Relaxed structures: InAl4P4As

Films of InAl4P4As with (11-20) faces were cut to different thicknesses. Each has the bulk's composition, and bare surfaces. Indices refer to the conventional cell of the ordered crystal (R3m). The in-plane lattice was held at the bulk's, and all atoms relaxed.

The (11-20) surface of InAl4P4As (R3m), 4.0 Å film, relaxed in HSE06:
20
Lattice="16.3432 0.0012 0 -0.9595 6.7895 0 0 0 14.9764" pbc="T T F"
As 13.594 2.901 6.229
P 7.033 4.298 6.157
P 10.736 0.188 6.398
P 3.898 1.469 6.375
P 0.118 5.619 6.405
Al 12.799 0.842 7.238
In 6.157 2.198 7.195
Al 15.689 3.589 7.232
Al 9.036 4.91 7.171
Al 2.183 6.243 7.258
Al 16.169 0.194 7.744
Al 2.663 2.849 7.718
Al 12.32 4.237 7.738
Al 9.515 1.515 7.805
In 5.678 5.592 7.781
P 0.598 2.224 8.572
P 10.256 3.583 8.579
P 3.419 4.864 8.601
As 13.114 6.295 8.748
P 7.513 0.904 8.82

The (11-20) surface of InAl4P4As (R3m), 4.0 Å film, relaxed in PBEsol:
20
Lattice="16.3093 0 0 -0.958 6.7791 0 0 0 14.9764" pbc="T T F"
As 13.572 2.886 6.21
P 7.024 4.276 6.151
P 10.723 0.172 6.375
P 3.892 1.474 6.357
P 0.118 5.614 6.384
In 6.138 2.193 7.219
Al 9.015 4.899 7.197
Al 12.771 0.842 7.259
Al 15.648 3.594 7.25
Al 2.171 6.25 7.274
Al 16.127 0.204 7.726
Al 2.65 2.86 7.703
Al 12.292 4.232 7.718
Al 9.494 1.509 7.779
In 5.659 5.582 7.757
P 0.597 2.224 8.593
P 10.244 3.562 8.601
P 3.413 4.864 8.62
P 7.503 0.887 8.825
As 13.093 6.275 8.767

The (11-20) surface of InAl4P4As (R3m), 4.0 Å film, relaxed in r2SCAN:
20
Lattice="16.3521 0.002 0 -0.9597 6.7911 0 0 0 14.9764" pbc="T T F"
As 13.599 2.906 6.241
P 7.039 4.3 6.151
P 10.738 0.195 6.402
P 3.903 1.463 6.378
P 0.12 5.617 6.412
Al 12.804 0.847 7.233
In 6.162 2.199 7.198
Al 15.698 3.587 7.23
Al 9.039 4.915 7.166
Al 2.188 6.239 7.257
Al 16.178 0.192 7.747
Al 2.667 2.843 7.719
Al 12.324 4.242 7.743
Al 9.518 1.52 7.81
In 5.682 5.594 7.778
P 0.6 2.222 8.565
P 10.258 3.59 8.574
P 3.423 4.858 8.598
As 13.119 6.302 8.736
P 7.519 0.904 8.825

The (11-20) surface of InAl4P4As (R3m), 5.9 Å film, relaxed in HSE06:
30
Lattice="16.3432 0.0012 0 -0.9595 6.7895 0 0 0 16.9528" pbc="T T F"
P 6.882 4.494 6.156
As 13.434 3.089 6.251
P 10.597 0.335 6.383
P 3.699 1.633 6.369
P 0.011 5.731 6.392
In 6.129 2.18 6.716
Al 12.803 0.84 6.862
Al 15.72 3.554 6.907
Al 9.048 4.926 6.874
Al 2.208 6.229 6.921
P 7.469 0.947 8.476
Al 9.827 1.22 8.476
P 0.567 2.228 8.476
Al 2.951 2.52 8.476
P 10.212 3.611 8.476
Al 12.603 3.895 8.476
P 3.416 4.902 8.476
In 5.979 5.273 8.476
As 13.116 6.312 8.476
Al -0.773 6.629 8.476
Al 15.72 3.554 10.045
Al 2.208 6.229 10.032
Al 12.803 0.84 10.091
Al 9.048 4.926 10.079
In 6.129 2.18 10.237
P 10.597 0.335 10.57
P 3.699 1.633 10.583
P 0.011 5.731 10.561
As 13.434 3.089 10.702
P 6.882 4.494 10.797

The (11-20) surface of InAl4P4As (R3m), 5.9 Å film, relaxed in PBEsol:
30
Lattice="16.3093 0 0 -0.958 6.7791 0 0 0 16.9528" pbc="T T F"
P 6.858 4.495 6.149
As 13.396 3.093 6.238
P 10.567 0.339 6.368
P 3.684 1.641 6.356
P 0.006 5.73 6.376
In 6.11 2.182 6.735
Al 12.773 0.842 6.877
Al 15.68 3.552 6.922
Al 9.024 4.918 6.889
Al 2.204 6.224 6.936
P 7.462 0.937 8.476
Al 9.823 1.199 8.476
P 0.572 2.217 8.476
Al 2.957 2.503 8.476
P 10.198 3.591 8.476
Al 12.589 3.871 8.476
P 3.42 4.884 8.476
In 5.978 5.251 8.476
As 13.101 6.291 8.476
Al -0.752 6.606 8.476
Al 15.68 3.552 10.031
Al 2.204 6.224 10.017
Al 12.773 0.842 10.076
Al 9.024 4.918 10.064
In 6.11 2.182 10.218
P 10.567 0.339 10.585
P 3.684 1.641 10.597
P 0.006 5.73 10.577
As 13.396 3.093 10.715
P 6.858 4.495 10.804

The (11-20) surface of InAl4P4As (R3m), 5.9 Å film, relaxed in r2SCAN:
30
Lattice="16.3521 0.002 0 -0.9597 6.7911 0 0 0 16.9528" pbc="T T F"
P 6.888 4.494 6.151
As 13.443 3.089 6.255
P 10.608 0.334 6.384
P 3.699 1.636 6.369
P 0.01 5.731 6.393
In 6.133 2.177 6.713
Al 12.813 0.841 6.856
Al 15.727 3.555 6.902
Al 9.055 4.926 6.866
Al 2.208 6.233 6.915
P 7.477 0.942 8.476
Al 9.833 1.221 8.476
P 0.564 2.232 8.476
Al 2.95 2.525 8.476
P 10.217 3.614 8.476
Al 12.609 3.902 8.476
P 3.413 4.908 8.476
In 5.982 5.267 8.476
As 13.122 6.319 8.476
Al -0.778 6.633 8.476
Al 2.208 6.233 10.038
Al 12.813 0.841 10.097
Al 15.727 3.555 10.051
Al 9.055 4.926 10.087
In 6.133 2.177 10.24
P 10.608 0.334 10.569
P 3.699 1.636 10.584
P 0.01 5.731 10.56
As 13.443 3.089 10.698
P 6.888 4.494 10.801

The (11-20) surface of InAl4P4As (R3m), 7.9 Å film, relaxed in HSE06:
40
Lattice="16.3432 0.0012 0 -0.9595 6.7895 0 0 0 18.9292" pbc="T T F"
P 6.892 4.485 6.074
As 13.455 3.081 6.209
P 10.596 0.338 6.398
P 3.704 1.633 6.372
P -0.017 5.744 6.412
In 6.11 2.229 6.809
Al 12.771 0.892 6.969
Al 15.677 3.598 7.037
Al 8.997 4.957 6.956
Al 2.145 6.277 7.047
Al 12.541 3.963 8.317
In 5.883 5.339 8.266
Al 9.774 1.279 8.395
Al 2.92 2.584 8.383
Al -0.846 6.698 8.398
P 7.432 0.978 8.521
P 0.553 2.271 8.534
P 10.18 3.651 8.507
P 3.359 4.947 8.532
As 13.059 6.356 8.548
P 10.66 0.256 10.422
P 3.839 1.552 10.397
As 13.539 2.962 10.382
P 6.952 4.373 10.409
P 0.074 5.666 10.395
Al -0.366 3.303 10.531
Al 9.294 4.673 10.534
Al 2.441 5.979 10.546
Al 13.02 0.568 10.612
In 6.363 1.944 10.664
Al 16.157 0.203 11.892
Al 2.625 2.882 11.883
Al 9.476 1.562 11.973
Al 12.291 4.287 11.961
In 5.63 5.624 12.12
P 0.463 2.35 12.517
P 10.117 3.733 12.532
P 3.225 5.028 12.558
As 12.975 6.476 12.721
P 7.371 1.09 12.855

The (11-20) surface of InAl4P4As (R3m), 7.9 Å film, relaxed in PBEsol:
40
Lattice="16.3093 0 0 -0.958 6.7791 0 0 0 18.9292" pbc="T T F"
P 6.867 4.484 6.066
As 13.423 3.08 6.193
P 10.567 0.341 6.384
P 3.694 1.636 6.358
P -0.023 5.742 6.399
In 6.091 2.236 6.839
Al 12.739 0.899 6.995
Al 8.965 4.954 6.981
Al 15.634 3.6 7.064
Al 2.135 6.276 7.072
Al 12.52 3.947 8.31
In 5.873 5.325 8.264
Al 9.762 1.267 8.395
Al 2.925 2.573 8.382
Al -0.835 6.682 8.398
P 7.421 0.971 8.531
P 0.561 2.262 8.54
P 10.163 3.636 8.513
P 3.359 4.932 8.54
As 13.038 6.339 8.559
P 10.642 0.246 10.416
P 3.838 1.542 10.389
As 13.517 2.949 10.37
P 6.942 4.361 10.398
P 0.082 5.651 10.389
Al -0.356 3.292 10.531
Al 9.283 4.656 10.534
Al 2.446 5.962 10.547
Al 12.999 0.557 10.62
In 6.352 1.936 10.665
Al 16.113 0.211 11.865
Al 9.444 1.564 11.948
Al 2.614 2.886 11.857
Al 12.26 4.289 11.934
In 5.612 5.625 12.09
P 0.456 2.352 12.53
P 10.088 3.731 12.545
P 3.215 5.025 12.571
As 12.944 6.47 12.736
P 7.346 1.094 12.863

The (11-20) surface of InAl4P4As (R3m), 7.9 Å film, relaxed in r2SCAN:
40
Lattice="16.3521 0.002 0 -0.9597 6.7911 0 0 0 18.9292" pbc="T T F"
P 6.897 4.487 6.067
As 13.463 3.082 6.217
P 10.604 0.339 6.4
P 3.705 1.635 6.373
P -0.017 5.745 6.415
In 6.114 2.229 6.805
Al 9.004 4.956 6.944
Al 12.781 0.89 6.957
Al 15.688 3.596 7.024
Al 2.148 6.278 7.034
Al 12.548 3.968 8.321
In 5.886 5.335 8.263
Al 9.779 1.281 8.396
Al 2.919 2.587 8.385
Al -0.85 6.701 8.399
P 7.438 0.976 8.519
P 0.55 2.273 8.529
P 10.186 3.655 8.501
P 3.357 4.951 8.526
As 13.064 6.362 8.54
P 10.666 0.259 10.428
P 3.837 1.555 10.403
As 13.544 2.966 10.389
P 6.959 4.371 10.41
P 0.071 5.669 10.4
Al -0.37 3.305 10.53
Al 9.299 4.677 10.533
Al 2.439 5.983 10.545
Al 13.028 0.572 10.608
In 6.366 1.94 10.666
Al 16.168 0.201 11.905
Al 2.628 2.882 11.895
Al 9.484 1.561 11.985
Al 12.301 4.286 11.972
In 5.635 5.624 12.124
P 0.463 2.349 12.514
P 10.124 3.734 12.529
P 3.225 5.031 12.556
As 12.984 6.477 12.712
P 7.377 1.092 12.862
